Relaxed structures: W3MoSe6Te2

In W3MoSe6Te2, one Te atom in 4 was replaced by Cl or I. All runs used one cell of 24 atoms, in which the atoms and the lattice relaxed.

W3MoSe6Te2 (Cm), relaxed in r2SCAN+rVV10:
{"group": "Cm", "cell": {"a": 6.706, "b": 27.107, "c": 3.358, "beta": 120.03}, "sites": [["Mo", "2a", 0.1681, 0, 0.668], ["Se", "4b", 0.1663, 0.1901, 0.6664], ["Se", "4b", 0.3327, 0.0608, 0.3326], ["Se", "4b", 0.3332, 0.4396, 0.3331], ["Te", "4b", 0.1677, 0.3198, 0.6678], ["W", "2a", 0.1646, 0.5, 0.6645], ["W", "4b", 0.3338, 0.2499, 0.3338]]}

W3MoSe6Te2 (Cm), relaxed in rVV10:
{"group": "Cm", "cell": {"a": 6.812, "b": 27.158, "c": 3.412, "beta": 120.04}, "sites": [["Mo", "2a", 0.1687, 0, 0.6687], ["Se", "4b", 0.1658, 0.189, 0.6659], ["Se", "4b", 0.3328, 0.0618, 0.3328], ["Se", "4b", 0.3339, 0.4386, 0.3338], ["Te", "4b", 0.1674, 0.3209, 0.6674], ["W", "2a", 0.1648, 0.5, 0.6648], ["W", "4b", 0.3334, 0.2499, 0.3333]]}

Cl substituting for Te in W3MoSe6Te2 (Cm), 1 in 4, relaxed in r2SCAN+rVV10:
24
Lattice="3.3287 -0.0099 -5.769 3.3258 0.0084 5.7673 -1.6609 -13.4956 -2.9059" pbc="T T T"
Se 1.667 -11.866 -6.755
Te 1.624 -8.546 -4.844
Se 1.631 -5.127 -4.837
Se 0.007 -11.87 -3.87
Se 3.331 -11.866 -3.869
W 3.327 -6.706 -3.863
Se 3.33 -1.684 -3.847
Se 0.004 -8.599 -1.94
Se 3.325 -8.272 -1.888
Cl 0.004 -4.867 -1.919
Te 3.327 -4.855 -1.91
W 3.33 -0.026 -1.934
W 1.458 -6.711 -1.082
W 5.2 -6.713 -1.091
Se 1.671 -11.855 -0.988
Se 1.661 -1.667 -0.957
Se 4.997 -1.669 -0.959
Te 1.699 -8.541 0.928
Se 1.692 -5.113 0.934
Mo 1.665 -0.016 0.971
Mo 4.992 -0.021 0.968
Se 3.328 -1.676 1.926
W 3.325 -6.705 2.144
W 3.327 -0.011 3.834

Cl substituting for Te in W3MoSe6Te2 (Cm), 1 in 4, relaxed in rVV10:
24
Lattice="3.3812 -0.0032 -5.8589 3.378 0.0084 5.8571 -1.7004 -13.5069 -2.9432" pbc="T T T"
Se 1.676 -11.842 -6.851
Te 1.648 -8.58 -4.916
Se 1.652 -5.094 -4.908
Se -0.009 -11.852 -3.919
Se 3.367 -11.842 -3.918
W 3.374 -6.705 -3.921
Se 3.382 -1.711 -3.908
Se -0.002 -8.641 -1.967
W 3.382 -0.023 -1.964
Se 3.373 -8.301 -1.918
Cl -0.002 -4.826 -1.946
Te 3.372 -4.823 -1.936
W 1.476 -6.715 -1.098
W 5.275 -6.713 -1.105
Se 1.681 -11.835 -0.995
Se 1.687 -1.695 -0.97
Se 5.076 -1.694 -0.972
Te 1.72 -8.577 0.945
Se 1.711 -5.086 0.952
Mo 1.69 -0.016 0.989
Mo 5.069 -0.017 0.986
Se 3.38 -1.706 1.956
W 3.373 -6.709 2.181
W 3.377 -0.011 3.894

I substituting for Te in W3MoSe6Te2 (Cm), 1 in 4, relaxed in r2SCAN+rVV10:
24
Lattice="3.3519 -0.0032 -5.7868 3.3536 0.0012 5.7878 -1.673 -13.5316 -2.899" pbc="T T T"
Se 1.68 -11.878 -6.761
Te 1.665 -8.674 -4.827
Se 1.674 -5.144 -4.827
Se 0.006 -11.893 -3.864
Se 3.357 -11.894 -3.865
W 3.353 -6.769 -3.859
Se 3.352 -1.662 -3.861
Se 0.001 -8.417 -1.929
Se 3.353 -8.4 -1.921
Te 3.355 -4.866 -1.93
I 0.006 -4.773 -1.927
W 3.353 -0.003 -1.943
Se 1.682 -11.879 -0.973
W 1.67 -6.776 -0.969
W 5.038 -6.779 -0.971
Se 1.678 -1.643 -0.965
Se 5.028 -1.643 -0.964
Te 1.684 -8.672 0.962
Se 1.678 -5.142 0.96
Mo 1.677 -0.002 0.976
Mo 5.031 -0.003 0.976
W 3.352 -6.772 1.943
Se 3.354 -1.657 1.927
W 3.354 0 3.847

I substituting for Te in W3MoSe6Te2 (Cm), 1 in 4, relaxed in rVV10:
24
Lattice="3.4052 0.0003 -5.8771 3.4071 0.0002 5.8782 -1.7046 -13.5845 -2.939" pbc="T T T"
Se 1.705 -11.899 -6.859
Te 1.693 -8.742 -4.9
Se 1.701 -5.121 -4.901
Se 0.002 -11.918 -3.913
Se 3.406 -11.918 -3.913
W 3.401 -6.79 -3.923
Se 3.409 -1.691 -3.919
Se 3.402 -8.462 -1.956
Se -0.005 -8.445 -1.964
Te 3.402 -4.851 -1.961
I -0.003 -4.787 -1.959
W 3.408 -0.002 -1.971
Se 1.706 -11.901 -0.981
W 1.712 -6.803 -0.97
W 5.093 -6.802 -0.966
Se 1.706 -1.673 -0.975
Se 5.111 -1.672 -0.974
Te 1.704 -8.74 0.978
Se 1.698 -5.126 0.975
Mo 1.706 -0.004 0.996
Mo 5.114 -0.003 0.997
W 3.404 -6.797 1.938
Se 3.411 -1.689 1.959
W 3.41 -0.002 3.908
